Relaxed structures from a DFT study of interstitial Ru in SrTiO3 (Pm-3m)

They can include metastable forms and reference structures, such as a clean host or a free molecule. Learned potentials proposed many of the starting structures, and made any amorphous part.

A periodic cell (O36RuSr12Ti12, charge +3, net moment 3 μB), relaxed in DD-RSH-CAM:
61
Lattice="3.9067 7.8133 3.9067 3.9067 3.9067 -7.8133 -3.9067 7.8133 -3.9067" pbc="T T T"
Ti 1.937 9.65 -9.655
Ti 1.947 13.772 -9.669
Sr -0.039 11.745 -7.873
Sr 3.856 7.742 -7.799
Sr -0.009 7.776 -7.766
O -1.924 9.743 -7.805
O 1.904 9.78 -7.835
O 1.965 13.675 -7.828
Sr 3.877 15.673 -7.8
O 3.909 9.735 -5.973
Ti -2.002 9.87 -5.989
O 3.914 5.846 -5.861
Ti 1.927 5.852 -5.872
O 1.989 7.809 -5.895
Ti 1.938 9.815 -5.876
O 2.004 11.722 -5.876
O 5.761 11.72 -5.927
O 0.011 13.609 -5.877
Ti 1.924 13.665 -5.868
O 3.877 13.73 -5.855
Ti 5.789 13.677 -5.906
O 1.882 15.616 -5.856
O 3.875 17.553 -5.896
O -1.962 7.81 -5.822
O 0.02 9.781 -5.835
Sr 0.005 3.967 -3.938
O 1.981 5.836 -3.901
O -1.945 5.899 -3.905
Ru -1.963 7.809 -3.912
Sr 0.669 7.848 -3.888
Sr 3.959 7.828 -3.901
O -1.981 9.718 -3.92
O 5.724 9.722 -3.908
O 2.064 9.8 -3.914
Sr -0.015 11.658 -3.939
Sr 3.818 11.693 -3.93
Sr 7.113 11.674 -3.942
O 1.92 13.66 -3.904
O 5.809 13.688 -3.925
Ti 1.908 13.564 -2.066
O 1.943 3.885 -1.952
O -1.962 7.806 -2.003
Ti 5.821 9.706 -1.955
O 0.004 9.75 -1.994
O -1.958 11.701 -1.979
O 3.884 13.68 -1.961
Ti 1.962 5.842 -1.927
O 0.009 5.853 -1.919
O 2.027 7.804 -1.902
Ti 1.973 9.777 -1.887
O 3.883 9.787 -1.852
O 1.938 11.73 -1.94
O 5.805 11.714 -1.929
O -0.021 13.682 -1.924
O 2.004 5.814 -0.013
Sr -0.002 7.812 -0.032
Sr 3.864 7.801 0.01
O 1.88 9.802 0.001
Ti 1.883 5.837 1.866
O 3.885 9.763 1.904
O 1.944 11.731 1.94

A periodic cell (O36RuSr12Ti12, charge +2, net moment 2 μB), relaxed in DD-RSH-CAM:
61
Lattice="3.9067 7.8133 3.9067 3.9067 3.9067 -7.8133 -3.9067 7.8133 -3.9067" pbc="T T T"
O 1.942 7.826 -9.755
Ti 1.927 9.689 -9.715
O 1.951 11.713 -9.702
Ti 1.949 13.704 -9.733
Sr -0.041 11.731 -7.866
Sr 3.851 7.747 -7.818
O -1.925 9.763 -7.801
O 1.908 9.751 -7.829
O 1.95 13.709 -7.817
Sr 3.871 15.657 -7.824
O 3.907 9.743 -5.968
Ti 1.932 5.848 -5.876
O 3.909 5.822 -5.89
O 2.007 7.803 -5.892
O 5.852 7.805 -5.852
Ti -1.997 9.823 -5.938
Ti 1.946 9.805 -5.913
O 1.99 11.719 -5.889
O 5.76 11.733 -5.931
O 0.012 13.617 -5.862
Ti 1.925 13.666 -5.886
O 3.873 13.73 -5.861
Ti 5.784 13.682 -5.915
O 3.872 17.57 -5.898
O -0.016 5.885 -5.841
O 0.024 9.761 -5.829
O 1.89 15.624 -5.833
Sr 7.118 11.669 -3.954
Sr 0.003 3.956 -3.926
O 2.005 5.843 -3.904
Ru -1.968 7.829 -3.885
Sr 0.669 7.841 -3.896
Sr 3.978 7.809 -3.917
O 5.721 9.726 -3.899
O -1.976 9.822 -3.919
O 2.062 9.796 -3.909
Sr 0.002 11.666 -3.933
Sr 3.796 11.701 -3.934
O 1.931 13.646 -3.895
O 5.792 13.679 -3.922
Sr 3.898 15.597 -3.877
O 1.95 3.892 -1.983
O -0.002 9.744 -1.999
O 1.934 11.73 -1.958
Ti 1.918 13.616 -2.025
O 1.934 15.629 -1.973
Ti 1.965 5.82 -1.929
O 0.014 5.859 -1.941
O 2.023 7.809 -1.9
Ti 5.815 9.708 -1.934
Ti 1.984 9.79 -1.908
O 5.794 11.717 -1.933
O -0.029 13.692 -1.916
O 3.883 9.79 -1.846
O 1.993 5.804 -0.011
Sr 0.004 7.807 -0.04
Sr 3.865 7.789 0.011
O 1.884 9.816 -0.001
O 1.953 13.649 0.01
Ti 1.885 5.8 1.876
O 3.886 9.763 1.921

A periodic cell (O36RuSr12Ti12, charge +1, net moment 1 μB), relaxed in DD-RSH-CAM:
61
Lattice="3.9067 7.8133 3.9067 3.9067 3.9067 -7.8133 -3.9067 7.8133 -3.9067" pbc="T T T"
Ti 1.921 9.719 -9.781
O 1.943 7.82 -9.721
O 1.947 11.712 -9.698
Sr -0.04 11.729 -7.858
Sr 3.841 7.758 -7.833
O -1.909 9.755 -7.804
O 1.889 9.758 -7.825
O 1.957 13.699 -7.811
Sr 3.86 15.651 -7.835
O 3.902 9.738 -5.985
Ti 1.931 5.85 -5.874
O 3.907 5.833 -5.886
O 1.995 7.804 -5.893
Ti 5.794 9.7 -5.917
Ti -1.983 9.798 -5.878
Ti 1.949 9.798 -5.943
O 1.99 11.715 -5.876
O 5.763 11.729 -5.934
O 0.01 13.617 -5.867
Ti 1.928 13.665 -5.892
O 3.875 13.727 -5.853
Ti 5.794 13.693 -5.915
O 3.872 17.565 -5.915
O -0.013 5.876 -5.844
O 5.849 7.809 -5.82
O 0.021 9.77 -5.81
O 1.89 15.626 -5.844
Sr 7.153 11.663 -3.954
Sr 0.012 3.95 -3.913
O 2.003 5.862 -3.912
Ru -1.96 7.828 -3.888
Sr 0.623 7.847 -3.893
Sr 3.978 7.8 -3.918
O 5.703 9.742 -3.905
O 2.079 9.777 -3.9
O -1.982 9.909 -3.92
Sr 0.014 11.678 -3.923
Sr 3.797 11.711 -3.933
O 1.925 13.651 -3.89
O 5.793 13.664 -3.911
Sr 3.895 15.601 -3.887
O 1.944 3.897 -2.021
O 0.005 9.748 -2.004
Ti -1.966 9.77 -1.976
O 1.938 11.723 -1.991
Ti 1.923 13.64 -1.982
O 1.938 15.629 -1.987
Ti 1.964 5.815 -1.926
O 0.012 5.858 -1.933
O 2.02 7.806 -1.897
Ti 5.812 9.717 -1.905
Ti 1.978 9.8 -1.927
O 5.803 11.719 -1.929
O -0.031 13.685 -1.91
O 3.888 9.788 -1.829
Sr 0.001 7.816 -0.05
O 1.997 5.782 -0.013
Sr 3.87 7.784 0.024
O 1.878 9.833 0.004
O 1.958 13.558 0.009
O 3.884 9.763 1.919

A periodic cell (O36RuSr12Ti12), relaxed in DD-RSH-CAM:
61
Lattice="3.9067 7.8133 3.9067 3.9067 3.9067 -7.8133 -3.9067 7.8133 -3.9067" pbc="T T T"
O 1.945 7.819 -9.737
O 1.972 11.719 -9.638
Sr 0.016 7.807 -7.807
Sr 3.874 7.784 -7.831
O 1.937 9.742 -7.824
O -1.935 9.794 -7.812
Sr -0.016 11.727 -7.826
O 1.926 13.721 -7.816
Sr 3.871 15.65 -7.825
O 3.901 5.823 -5.913
Ti 1.953 5.861 -5.863
O 2.018 7.808 -5.887
Ti 1.977 9.795 -5.928
O 3.909 9.76 -5.944
O 1.99 11.716 -5.903
O 5.792 11.725 -5.925
Ti 1.953 13.674 -5.864
O 3.888 13.716 -5.901
O 3.881 17.587 -5.88
O 0.01 5.9 -5.815
O 5.843 7.812 -5.837
Ti -1.948 9.752 -5.842
O 0.028 9.763 -5.849
O 0.022 13.633 -5.827
O 1.92 15.632 -5.825
Sr 0.03 3.936 -3.896
O 2.038 5.857 -3.909
Ru -1.95 7.818 -3.913
Sr 0.594 7.837 -3.886
Sr 3.984 7.814 -3.9
O 5.761 9.737 -3.91
O 2.054 9.798 -3.913
O -1.941 9.904 -3.915
Sr 0.037 11.699 -3.902
Sr 3.83 11.72 -3.918
Sr 7.219 11.697 -3.934
O 1.984 13.627 -3.912
O 5.778 13.679 -3.914
O 1.938 15.631 -2.093
O 1.965 3.906 -1.993
Ti -1.961 5.874 -1.977
O 0.029 5.856 -1.963
Ti -1.959 9.747 -1.971
O 0.028 9.772 -1.964
O 1.973 11.724 -1.982
Ti 1.982 5.81 -1.92
O 2.023 7.812 -1.897
Ti 5.835 9.74 -1.89
Ti 1.985 9.815 -1.922
O 3.907 9.776 -1.878
O 5.797 11.728 -1.933
O -0.023 13.671 -1.95
Ti 1.958 13.692 -1.944
O 1.97 5.8 -0.009
Sr 0.026 7.826 -0.028
Sr 3.879 7.8 0.019
O 1.939 9.828 0.002
O 1.944 13.543 0
Ti 1.921 5.811 1.917
Ti 1.924 9.814 1.914
O 3.881 9.773 1.954

A periodic cell (O36RuSr12Ti12, charge +4, net moment 4 μB), relaxed in DD-RSH-CAM:
61
Lattice="3.9067 7.8133 3.9067 3.9067 3.9067 -7.8133 -3.9067 7.8133 -3.9067" pbc="T T T"
O -0.023 9.757 -9.73
O 1.97 11.717 -9.74
O 2.019 5.843 -7.773
Sr 0.676 7.819 -7.764
O 2.016 9.786 -7.788
Sr 0.049 11.672 -7.811
Sr 3.862 11.674 -7.801
O 1.958 13.669 -7.777
Sr 3.969 15.59 -7.735
Ti 1.991 13.537 -5.954
O 1.929 3.894 -5.817
O 3.899 5.802 -5.794
Ti 2.074 5.852 -5.796
O 2.012 7.803 -5.788
O 5.808 7.796 -5.822
O -0.033 9.736 -5.837
O 3.873 9.776 -5.774
O 1.925 11.721 -5.807
O 5.79 11.713 -5.818
O 3.844 13.702 -5.776
O 1.911 15.627 -5.754
Ti 2.053 9.76 -5.745
Ti -1.877 9.888 -5.697
O 1.946 5.826 -3.883
O -1.972 5.868 -3.885
Sr -3.878 7.838 -3.918
Sr 0.068 7.807 -3.865
Sr 3.923 7.807 -3.87
O 5.841 9.746 -3.864
O -1.99 9.757 -3.88
O 1.925 9.785 -3.87
Sr 3.979 11.765 -3.916
O 1.888 13.749 -3.871
Ru 1.946 15.626 -3.878
O 1.96 17.502 -3.879
Sr 0.014 3.855 -3.834
Sr 0.033 11.763 -3.841
Ti 5.91 9.897 -2.065
O -0.01 5.84 -1.976
Ti 1.967 5.852 -2.005
O 1.875 7.805 -1.956
O -0.04 9.798 -1.954
Ti 1.986 9.773 -1.952
O 1.926 15.617 -1.999
O -1.917 3.894 -1.942
O 1.937 3.888 -1.943
Ti -1.879 5.912 -1.909
O 3.868 5.873 -1.915
O 3.87 9.746 -1.901
Ti -1.879 9.771 -1.921
O 1.935 11.72 -1.937
O -0.051 13.67 -1.935
O 3.869 13.679 -1.946
Ti 2.037 13.541 -1.78
O 1.87 5.831 0.036
Sr 3.246 7.785 0.016
O 1.869 9.762 0.016
Sr 0.106 3.95 0.054
O 3.893 9.713 1.922
Ti 2.002 5.802 1.98
Ti 2.023 9.767 1.991
